Relaxed structures: RuInO4

Films of RuInO4 were cut with (001) or (010) faces. Each has the bulk's composition, and bare surfaces. Indices refer to the conventional cell of the ordered crystal (P2/c). The in-plane lattice was held at the bulk's, and all atoms relaxed.

RuInO4 (P2/c), spin-polarized, not the ground state, relaxed in PBEsol (doubtful):
{"group": "P2/c", "cell": {"a": 4.692, "b": 5.715, "c": 5.198, "beta": 93.02}, "sites": [["In", "2e", 0, 0.1742, 0.75], ["O", "4g", 0.2436, 0.1264, 0.1044], ["O", "4g", 0.2859, 0.3999, 0.5563], ["Ru", "2f", 0.5, 0.3476, 0.25]]}

RuInO4 (P2/c), spin-polarized, not the ground state, relaxed in r2SCAN:
{"group": "P2/c", "cell": {"a": 4.72, "b": 5.741, "c": 5.175, "beta": 92.83}, "sites": [["In", "2e", 0, 0.1719, 0.75], ["O", "4g", 0.2482, 0.1248, 0.1013], ["O", "4g", 0.281, 0.3975, 0.5599], ["Ru", "2f", 0.5, 0.3481, 0.25]]}

The (001) surface of RuInO4 (P2/c), 10.4 Å film, spin-polarized, not the ground state, relaxed in HSE06:
24
Lattice="4.7093 0 0 0 5.7271 0 0 0 22.7962" pbc="T T F"
O 1.2 0.417 6.734
O 1.152 3.159 6.719
Ru 1.98 1.816 7.524
In 4.661 4.694 7.644
O 3.454 0.804 8.182
O 3.149 3.483 8.455
O 1.155 2.238 9.202
O 0.989 5.017 9.417
In 4.421 0.981 10.109
Ru 2.17 3.726 10.1
O 3.303 4.987 10.864
O 3.111 2.286 11.088
O 1.048 3.441 11.708
O 0.856 0.74 11.932
Ru 1.989 2.001 12.697
In 4.447 4.746 12.687
O 3.17 0.71 13.379
O 3.004 3.489 13.594
O 1.01 2.244 14.341
O 0.705 4.923 14.614
In 4.207 1.033 15.152
Ru 2.179 3.911 15.272
O 3.007 2.568 16.077
O 2.959 5.31 16.062

The (001) surface of RuInO4 (P2/c), 10.4 Å film, spin-polarized, not the ground state, relaxed in PBEsol (doubtful):
24
Lattice="4.6917 0 0 0 5.7155 0 0 0 22.7962" pbc="T T F"
O 1.21 3.15 6.64
O 1.214 0.41 6.698
Ru 1.987 1.806 7.529
In 4.646 4.657 7.592
O 3.459 0.803 8.152
O 3.166 3.426 8.453
O 1.166 2.236 9.177
O 0.99 5.036 9.38
In 4.409 0.967 10.107
Ru 2.144 3.719 10.092
O 3.296 4.984 10.865
O 3.107 2.287 11.106
O 1.036 3.429 11.69
O 0.848 0.731 11.931
Ru 1.999 1.996 12.704
In 4.426 4.749 12.689
O 3.153 0.68 13.416
O 2.978 3.479 13.619
O 0.977 2.29 14.343
O 0.684 4.912 14.644
In 4.189 1.059 15.205
Ru 2.157 3.91 15.268
O 2.929 5.305 16.099
O 2.933 2.565 16.157

The (001) surface of RuInO4 (P2/c), 10.4 Å film, spin-polarized, not the ground state, relaxed in r2SCAN:
24
Lattice="4.7192 0 0 0 5.7411 0 0 0 22.7962" pbc="T T F"
O 1.208 0.404 6.7
O 1.157 3.166 6.684
Ru 1.988 1.81 7.508
In 4.668 4.692 7.617
O 3.468 0.79 8.17
O 3.165 3.475 8.447
O 1.152 2.249 9.19
O 0.99 5.045 9.396
In 4.435 0.98 10.103
Ru 2.171 3.74 10.096
O 3.31 5.016 10.871
O 3.132 2.295 11.092
O 1.036 3.446 11.704
O 0.857 0.725 11.926
Ru 1.997 2.001 12.7
In 4.452 4.761 12.693
O 3.178 0.697 13.4
O 3.016 3.492 13.606
O 1.003 2.266 14.349
O 0.7 4.951 14.626
In 4.219 1.049 15.179
Ru 2.18 3.931 15.288
O 3.011 2.575 16.112
O 2.96 5.337 16.096

The (010) surface of RuInO4 (P2/c), 11.4 Å film, spin-polarized, not the ground state, relaxed in HSE06:
24
Lattice="5.1499 0.0066 0 -0.2393 4.7032 0 0 0 22.9867" pbc="T T F"
O 0.301 1.275 6.477
O 2.035 3.432 6.477
In 3.862 0.005 6.965
Ru 1.168 2.353 7.708
O 2.787 1.318 8.08
O 4.699 3.395 8.08
O 0.224 1.327 9.207
O 2.112 3.379 9.207
Ru 3.743 2.357 9.528
In 1.287 0.002 10.479
O 3.042 1.176 10.783
O 4.443 3.538 10.783
O 0.467 1.172 12.204
O 1.868 3.534 12.204
In 3.862 0.005 12.508
Ru 1.168 2.353 13.459
O 2.799 1.33 13.78
O 4.687 3.383 13.78
O 0.212 1.315 14.906
O 2.124 3.392 14.906
Ru 3.743 2.357 15.278
In 1.287 0.002 16.022
O 2.876 1.278 16.51
O 4.61 3.435 16.51

The (010) surface of RuInO4 (P2/c), 11.4 Å film, spin-polarized, not the ground state, relaxed in PBEsol (doubtful):
24
Lattice="5.1975 0.0002 0 -0.2473 4.6852 0 0 0 22.9867" pbc="T T F"
O 0.341 1.226 6.475
O 2.011 3.46 6.475
In 3.898 0 6.971
Ru 1.176 2.343 7.715
O 2.779 1.315 8.098
O 4.77 3.37 8.098
O 0.206 1.326 9.187
O 2.146 3.359 9.187
Ru 3.775 2.343 9.534
In 1.299 0 10.47
O 3.075 1.147 10.79
O 4.474 3.539 10.79
O 0.476 1.146 12.197
O 1.875 3.539 12.197
In 3.898 0 12.516
Ru 1.176 2.343 13.452
O 2.805 1.326 13.799
O 4.744 3.359 13.799
O 0.18 1.315 14.889
O 2.171 3.37 14.889
Ru 3.775 2.343 15.271
In 1.299 0 16.016
O 2.939 1.226 16.512
O 4.61 3.46 16.512

The (010) surface of RuInO4 (P2/c), 11.4 Å film, spin-polarized, not the ground state, relaxed in r2SCAN:
24
Lattice="5.1752 0.0075 0 -0.2396 4.7132 0 0 0 22.9867" pbc="T T F"
O 0.299 1.271 6.45
O 2.049 3.446 6.45
In 3.881 0.006 6.943
Ru 1.174 2.358 7.698
O 2.795 1.311 8.078
O 4.729 3.413 8.078
O 0.223 1.319 9.198
O 2.125 3.398 9.198
Ru 3.762 2.362 9.526
In 1.294 0.002 10.481
O 3.051 1.176 10.798
O 4.472 3.549 10.798
O 0.463 1.172 12.189
O 1.885 3.545 12.189
In 3.881 0.006 12.506
Ru 1.174 2.358 13.461
O 2.811 1.323 13.789
O 4.712 3.401 13.789
O 0.207 1.307 14.909
O 2.141 3.41 14.909
Ru 3.762 2.362 15.288
In 1.294 0.002 16.044
O 2.886 1.275 16.537
O 4.637 3.45 16.537
